Trigonal HfTi2S2Se4 from first principles

This crystal was built from HfZr2S2Se4 (P3m1; itself made from ZrSe2 by substitution) by replacing Zr by Ti.

Method
The geometry is from r2SCAN+D3(BJ) (VASP, 450 eV cutoff) under symmetry constraints. Single-point runs followed with LDA (GPAW). Values from rev-vdW-DF2 (VASP) follow a separate relaxation.

Computing times, on virtual CPUs of a shared Intel Xeon server
Method | k-points | One run
r2SCAN+D3(BJ) (VASP) | 9×9×2 | not given
rev-vdW-DF2 (VASP) | 9×9×2 | not given
LDA (GPAW) | 9×9×2 | 2.8 min on 2 CPUs
LAK (VASP) | 9×9×2 | not given
HSE06+D3(BJ) (VASP) | 8×8×2 | not given
One run is the wall time to compute the 9-atom cell from scratch, at fixed geometry with those k-points, plus any analysis of its bands, orbitals and charges, which differs between methods. HSE06+D3(BJ) (VASP) takes its exact exchange from every second k-point along each axis.

The formation energy's elemental references include the S8 molecule. The density of states is a broadened average over interpolated bands, and can be 20% or more from the value at the Fermi level itself.

Structure
The crystal is trigonal (P3m1). Its primitive cell in JSON:
{"lattice_angstrom": [[3.5699, 0.0, 0.0], [-1.7849, 3.0916, 0.0], [0.0, 0.0, 17.9467]], "species": ["S", "S", "Se", "Se", "Se", "Se", "Ti", "Ti", "Hf"], "fractional": [[0.3333, 0.6667, 0.0866], [0.3333, 0.6667, 0.4128], [0.6667, 0.3333, 0.2545], [0.6667, 0.3333, 0.5771], [0.6667, 0.3333, 0.915], [0.3333, 0.6667, 0.7453], [0.0, 0.0, 0.3408], [0.0, 0.0, 0.6612], [0.0, 0.0, 0.0068]]}

Properties
Property | r2SCAN+D3(BJ) | rev-vdW-DF2 | LDA
Formation energy (eV/atom) | −1.479 | −1.321 | n/a
Volume per atom (Å³) | 22.01 | 21.75 | n/a
Bulk modulus (GPa) | 39 | 36 | n/a
Density of states at E_F (states/eV per atom) | 0.13 | 0.21 | 0.21
Shear modulus (GPa) | 27 | 26 | n/a
Highest phonon at Γ (cm⁻¹) | n/a | 330 | n/a

It has no band gap in r2SCAN+D3(BJ), and the states at the Fermi level are mainly Ti d.

Stability
At 0 K, rev-vdW-DF2 finds no imaginary vibration at the zone centre.